Relaxed structures: W2MoGeSi5

One point defect at a time was put into W2MoGeSi5: Si vacancy (site 2 of 5); Mo-on-Si antisite (site 3 of 5). The perfect cell has 36 atoms. Its lattice was held, and the atoms relaxed.

A neutral Si vacancy (site 2 of 5) in W2MoGeSi5 (I4mm), 36-atom cell, relaxed in PBEsol (VASP):
35
Lattice="-6.435 0 0 0 6.435 0 1.6088 1.6088 -11.8271" pbc="T T T"
W -4.823 1.612 -11.819
W -1.612 1.612 -11.824
W -4.823 4.823 -11.824
W -1.612 4.823 -11.798
Si -3.207 3.228 -10.516
Si -0.011 3.228 -10.519
Si -3.207 6.424 -10.519
Si -0.011 6.424 -10.52
Si -4.827 1.608 -9.216
Si -1.608 1.608 -9.211
Si -4.827 4.827 -9.211
Si -1.608 4.827 -9.067
W -3.251 3.184 -7.936
W 0.034 3.184 -7.937
W -3.251 6.469 -7.937
W 0.034 6.469 -7.937
Si -4.826 1.609 -6.575
Si -1.609 1.61 -6.635
Si -4.825 4.826 -6.635
Ge -3.145 3.29 -5.284
Ge -0.073 3.291 -5.286
Ge -3.144 6.362 -5.286
Ge -0.073 6.362 -5.284
Mo -4.825 1.61 -3.915
Mo -1.61 1.61 -3.879
Mo -4.825 4.825 -3.879
Mo -1.61 4.825 -3.812
Si -3.23 3.205 -2.612
Si 0.013 3.205 -2.617
Si -3.23 6.448 -2.617
Si 0.012 6.448 -2.617
Si -4.828 1.607 -1.298
Si -1.607 1.607 -1.295
Si -4.828 4.828 -1.295
Si -1.608 4.827 -1.293

A neutral Mo-on-Si antisite (site 3 of 5) in W2MoGeSi5 (I4mm), 36-atom cell, relaxed in PBEsol (VASP):
36
Lattice="-6.435 0 0 0 6.435 0 1.6088 1.6088 -11.8271" pbc="T T T"
W -1.608 4.827 -11.821
W 1.607 8.042 -11.821
Si -3.232 3.203 -10.55
Si 0.015 3.203 -10.549
Si -3.232 6.45 -10.549
Si 0.014 6.449 -10.549
Si -4.826 1.609 -9.215
Si -1.609 1.609 -9.23
Si -4.826 4.826 -9.23
Mo -1.61 4.825 -9.235
W -3.242 3.193 -7.889
W 0.025 3.193 -7.891
W -3.242 6.46 -7.891
W 0.025 6.46 -7.893
Si -4.827 1.608 -6.592
Si -1.608 1.608 -6.603
Si -4.827 4.827 -6.603
Si -1.608 4.827 -6.627
Ge -3.218 3.217 -5.213
Ge 0 3.218 -5.216
Ge -3.217 6.435 -5.216
Ge 0 6.435 -5.216
Mo -4.828 1.607 -3.876
Mo -1.607 1.608 -3.892
Mo -4.827 4.828 -3.892
Mo -1.607 4.828 -3.907
Si -3.218 3.217 -2.615
Si 0 3.217 -2.61
Si -3.218 6.435 -2.61
Si 0 6.435 -2.61
Si -4.827 1.608 -1.308
Si -1.608 1.608 -1.309
Si -4.827 4.827 -1.309
Si -1.609 4.826 -1.313
W -0.002 3.219 -0.02
W -3.216 6.433 -0.02
